Relaxed structures: HfZrSi2O8

The amount of Fe in HfZrSi2O8 was varied, by putting it in place of one Si atom (site 2 of 2) in cells of 36 and 24 atoms. In each cell the atoms and the lattice relaxed.

Fe substituting for Si (site 2 of 2) in HfZrSi2O8 (I-4m2), 16.7% Fe, spin-polarized, relaxed in PBE (VASP):
{"group": "I-4m2", "cell": {"a": 6.667, "c": 18.225}, "sites": [["Fe", "2c", 0, 0.5, 0.25], ["Hf", "2b", 0, 0, 0.5], ["Hf", "4e", 0, 0, 0.1642], ["O", "8i", 0, 0.1827, 0.3941], ["O", "8i", 0, 0.1827, 0.7277], ["O", "8i", 0, 0.1833, 0.0593], ["O", "8i", 0, 0.3096, 0.1827], ["O", "8i", 0, 0.3149, 0.5237], ["O", "8i", 0, 0.3153, 0.857], ["Si", "2a", 0, 0, 0], ["Si", "4e", 0, 0, 0.3332], ["Si", "4f", 0, 0.5, 0.5835], ["Zr", "2d", 0, 0.5, 0.75], ["Zr", "4f", 0, 0.5, 0.0814]]}

Fe substituting for Si (site 2 of 2) in HfZrSi2O8 (I-4m2), 25% Fe, spin-polarized, relaxed in PBE (VASP):
{"group": "P-4m2", "cell": {"a": 6.677, "c": 6.103}, "sites": [["Fe", "1d", 0, 0, 0.5], ["Hf", "2g", 0, 0.5, 0.2362], ["O", "4j", 0, 0.1909, 0.2982], ["O", "4j", 0, 0.3178, 0.9224], ["O", "4k", 0.1831, 0.5, 0.5613], ["O", "4k", 0.3155, 0.5, 0.178], ["Si", "1b", 0.5, 0.5, 0], ["Si", "2g", 0, 0.5, 0.741], ["Zr", "1a", 0, 0, 0], ["Zr", "1c", 0.5, 0.5, 0.5]]}
